Relaxed structures: RuIr

In RuIr, every Ir atom was replaced by Co, Rh or Pt. Each began in the structure of RuIr, and the atoms and the lattice relaxed within its symmetry.

RuIr (Pmma), relaxed in r2SCAN (VASP):
{"group": "Pmma", "cell": {"a": 4.329, "b": 2.721, "c": 4.726}, "sites": [["Ir", "2f", 0.25, 0.5, 0.3326], ["Ru", "2e", 0.25, 0, 0.8349]]}

RuIr (Pmma), relaxed in PBEsol (VASP):
{"group": "Pmma", "cell": {"a": 4.308, "b": 2.706, "c": 4.698}, "sites": [["Ir", "2f", 0.25, 0.5, 0.3324], ["Ru", "2e", 0.25, 0, 0.8348]]}

RuIr (Pmma), relaxed in BEEF-vdW (VASP):
{"group": "Pmma", "cell": {"a": 4.366, "b": 2.743, "c": 4.762}, "sites": [["Ir", "2f", 0.25, 0.5, 0.3326], ["Ru", "2e", 0.25, 0, 0.8347]]}

RuCo (Pmma), spin-polarized, relaxed in BEEF-vdW (VASP) (doubtful):
{"group": "Pmma", "cell": {"a": 4.155, "b": 2.646, "c": 4.474}, "sites": [["Co", "2f", 0.25, 0.5, 0.3383], ["Ru", "2e", 0.25, 0, 0.8259]]}

RuRh (Pmma), relaxed in r2SCAN (VASP):
{"group": "Pmma", "cell": {"a": 4.296, "b": 2.702, "c": 4.702}, "sites": [["Rh", "2f", 0.25, 0.5, 0.3361], ["Ru", "2e", 0.25, 0, 0.8376]]}

RuRh (Pmma), relaxed in PBEsol (VASP):
{"group": "Pmma", "cell": {"a": 4.272, "b": 2.686, "c": 4.671}, "sites": [["Rh", "2f", 0.25, 0.5, 0.3358], ["Ru", "2e", 0.25, 0, 0.8369]]}

RuRh (Pmma), relaxed in BEEF-vdW (VASP):
{"group": "Pmma", "cell": {"a": 4.343, "b": 2.729, "c": 4.748}, "sites": [["Rh", "2f", 0.25, 0.5, 0.3357], ["Ru", "2e", 0.25, 0, 0.8378]]}

RuPt (Pmma), relaxed in r2SCAN (VASP):
{"group": "Pmma", "cell": {"a": 4.433, "b": 2.746, "c": 4.75}, "sites": [["Pt", "2f", 0.25, 0.5, 0.3351], ["Ru", "2e", 0.25, 0, 0.8418]]}

RuPt (Pmma), relaxed in BEEF-vdW (VASP):
{"group": "Pmma", "cell": {"a": 4.477, "b": 2.777, "c": 4.797}, "sites": [["Pt", "2f", 0.25, 0.5, 0.3345], ["Ru", "2e", 0.25, 0, 0.8414]]}

RuCo (Pmma), held on the lattice of RuIr, spin-polarized, relaxed in r2SCAN (VASP):
{"group": "Pmma", "cell": {"a": 4.329, "b": 2.721, "c": 4.726}, "sites": [["Co", "2f", 0.25, 0.5, 0.3502], ["Ru", "2e", 0.25, 0, 0.8469]]}

RuCo (Pmma), held on the lattice of RuIr, spin-polarized, relaxed in PBEsol (VASP):
{"group": "Pmma", "cell": {"a": 4.308, "b": 2.706, "c": 4.698}, "sites": [["Co", "2f", 0.25, 0.5, 0.3399], ["Ru", "2e", 0.25, 0, 0.8353]]}

RuCo (Pmma), held on the lattice of RuIr, spin-polarized, relaxed in BEEF-vdW (VASP):
{"group": "Pmma", "cell": {"a": 4.366, "b": 2.743, "c": 4.762}, "sites": [["Co", "2f", 0.25, 0.5, 0.3431], ["Ru", "2e", 0.25, 0, 0.8413]]}
